Relaxed structures: CoPt5Ni6

Films of CoPt5Ni6 with (001) faces were cut to different thicknesses. Each has the bulk's composition, and bare surfaces. Indices refer to the conventional cell of the ordered crystal (Immm). On the tetragonal axes of the simpler crystal in which Co and Pt aren't told apart, (001) is of the type {110}. The in-plane lattice was held at the bulk's, and all atoms relaxed.

CoPt5Ni6 (Immm), spin-polarized, relaxed in PBEsol:
{"group": "Immm", "cell": {"a": 3.728, "b": 7.176, "c": 11.208}, "sites": [["Co", "2a", 0, 0, 0], ["Ni", "4h", 0, 0.2549, 0.5], ["Ni", "8l", 0, 0.2469, 0.1643], ["Pt", "2d", 0, 0.5, 0], ["Pt", "4i", 0, 0, 0.3324], ["Pt", "4j", 0, 0.5, 0.3401]]}

The (001) surface of CoPt5Ni6 (Immm), 5.6 Å film, spin-polarized, relaxed in r2SCAN:
12
Lattice="3.761 0 0 0 7.2043 0 0 0 16.7577" pbc="T T F"
Pt 0 0 6.498
Ni 1.88 1.841 6.633
Pt 0 3.602 6.595
Ni 1.88 5.363 6.633
Pt 1.88 0 8.379
Ni 0 1.823 8.379
Co 1.88 3.602 8.379
Ni 0 5.381 8.379
Ni 1.88 1.841 10.125
Ni 1.88 5.363 10.125
Pt 0 3.602 10.162
Pt 0 0 10.26

The (001) surface of CoPt5Ni6 (Immm), 5.6 Å film, spin-polarized, relaxed in PBEsol:
12
Lattice="3.7276 0 0 0 7.1762 0 0 0 16.7577" pbc="T T F"
Pt 0 0 6.516
Ni 1.864 1.847 6.649
Pt 0 3.588 6.605
Ni 1.864 5.329 6.649
Pt 1.864 0 8.379
Ni 0 1.82 8.379
Co 1.864 3.588 8.379
Ni 0 5.356 8.379
Ni 1.864 1.847 10.109
Ni 1.864 5.329 10.109
Pt 0 0 10.242
Pt 0 3.588 10.153

The (001) surface of CoPt5Ni6 (Immm), 11.2 Å film, spin-polarized, relaxed in r2SCAN:
24
Lattice="3.761 0 0 0 7.2043 0 0 0 22.3616" pbc="T T F"
Pt 0 0 6.475
Pt 0 3.602 6.544
Ni 1.88 1.855 6.637
Ni 1.88 5.349 6.637
Ni 0 1.839 8.333
Co 1.88 3.602 8.335
Ni 0 5.365 8.333
Pt 1.88 0 8.356
Pt 0 0 10.245
Ni 1.88 1.828 10.218
Pt 0 3.602 10.162
Ni 1.88 5.377 10.218
Ni 0 1.775 12.144
Pt 1.88 3.602 12.117
Ni 0 5.43 12.144
Pt 1.88 0 12.2
Co 0 0 14.027
Ni 1.88 1.763 14.029
Pt 0 3.602 14.006
Ni 1.88 5.441 14.029
Ni 0 1.747 15.724
Ni 0 5.458 15.724
Pt 1.88 0 15.818
Pt 1.88 3.602 15.887

The (001) surface of CoPt5Ni6 (Immm), 11.2 Å film, spin-polarized, relaxed in PBEsol:
24
Lattice="3.7276 0 0 0 7.1762 0 0 0 22.3616" pbc="T T F"
Pt 0 0 6.51
Pt 0 3.588 6.602
Ni 1.864 1.845 6.659
Ni 1.864 5.332 6.659
Pt 1.864 0 8.376
Ni 0 1.826 8.365
Co 1.864 3.588 8.37
Ni 0 5.35 8.365
Ni 1.864 1.816 10.224
Pt 0 3.588 10.17
Ni 1.864 5.36 10.224
Pt 0 0 10.255
Ni 0 1.772 12.138
Pt 1.864 3.588 12.107
Ni 0 5.404 12.138
Pt 1.864 0 12.191
Co 0 0 13.991
Ni 1.864 1.762 13.997
Pt 0 3.588 13.985
Ni 1.864 5.414 13.997
Ni 0 1.744 15.702
Ni 0 5.433 15.702
Pt 1.864 0 15.76
Pt 1.864 3.588 15.852

The (001) surface of CoPt5Ni6 (Immm), 16.8 Å film, spin-polarized, relaxed in r2SCAN:
36
Lattice="3.761 0 0 0 7.2043 0 0 0 27.9654" pbc="T T F"
Pt 0 0 6.449
Pt 0 3.602 6.523
Ni 1.88 1.856 6.616
Ni 1.88 5.348 6.616
Pt 1.88 0 8.33
Ni 0 1.836 8.311
Co 1.88 3.602 8.314
Ni 0 5.368 8.311
Pt 0 3.602 10.133
Pt 0 0 10.223
Ni 1.88 1.825 10.198
Ni 1.88 5.379 10.198
Ni 0 1.778 12.128
Pt 1.88 3.602 12.091
Ni 0 5.427 12.128
Pt 1.88 0 12.178
Co 0 0 13.983
Ni 1.88 1.767 13.983
Pt 0 3.602 13.983
Ni 1.88 5.437 13.983
Pt 1.88 0 15.788
Ni 0 1.778 15.837
Ni 0 5.427 15.837
Pt 1.88 3.602 15.874
Pt 0 0 17.742
Ni 1.88 1.825 17.768
Pt 0 3.602 17.832
Ni 1.88 5.379 17.768
Pt 1.88 0 19.636
Ni 0 1.836 19.654
Co 1.88 3.602 19.652
Ni 0 5.368 19.654
Ni 1.88 1.856 21.35
Ni 1.88 5.348 21.35
Pt 0 3.602 21.442
Pt 0 0 21.517

The (001) surface of CoPt5Ni6 (Immm), 16.8 Å film, spin-polarized, relaxed in PBEsol:
36
Lattice="3.7276 0 0 0 7.1762 0 0 0 27.9654" pbc="T T F"
Pt 0 0 6.507
Pt 0 3.588 6.598
Ni 1.864 1.844 6.661
Ni 1.864 5.332 6.661
Pt 1.864 0 8.377
Ni 0 1.826 8.364
Co 1.864 3.588 8.368
Ni 0 5.35 8.364
Ni 1.864 1.817 10.223
Pt 0 3.588 10.167
Ni 1.864 5.359 10.223
Pt 0 0 10.255
Ni 0 1.772 12.143
Pt 1.864 3.588 12.105
Ni 0 5.404 12.143
Pt 1.864 0 12.188
Co 0 0 13.983
Ni 1.864 1.757 13.983
Pt 0 3.588 13.983
Ni 1.864 5.419 13.983
Pt 1.864 0 15.778
Ni 0 1.772 15.823
Ni 0 5.404 15.823
Pt 1.864 3.588 15.861
Pt 0 0 17.71
Ni 1.864 1.817 17.742
Ni 1.864 5.359 17.742
Pt 0 3.588 17.799
Pt 1.864 0 19.588
Ni 0 1.826 19.602
Co 1.864 3.588 19.597
Ni 0 5.35 19.602
Ni 1.864 1.844 21.305
Ni 1.864 5.332 21.305
Pt 0 3.588 21.368
Pt 0 0 21.458
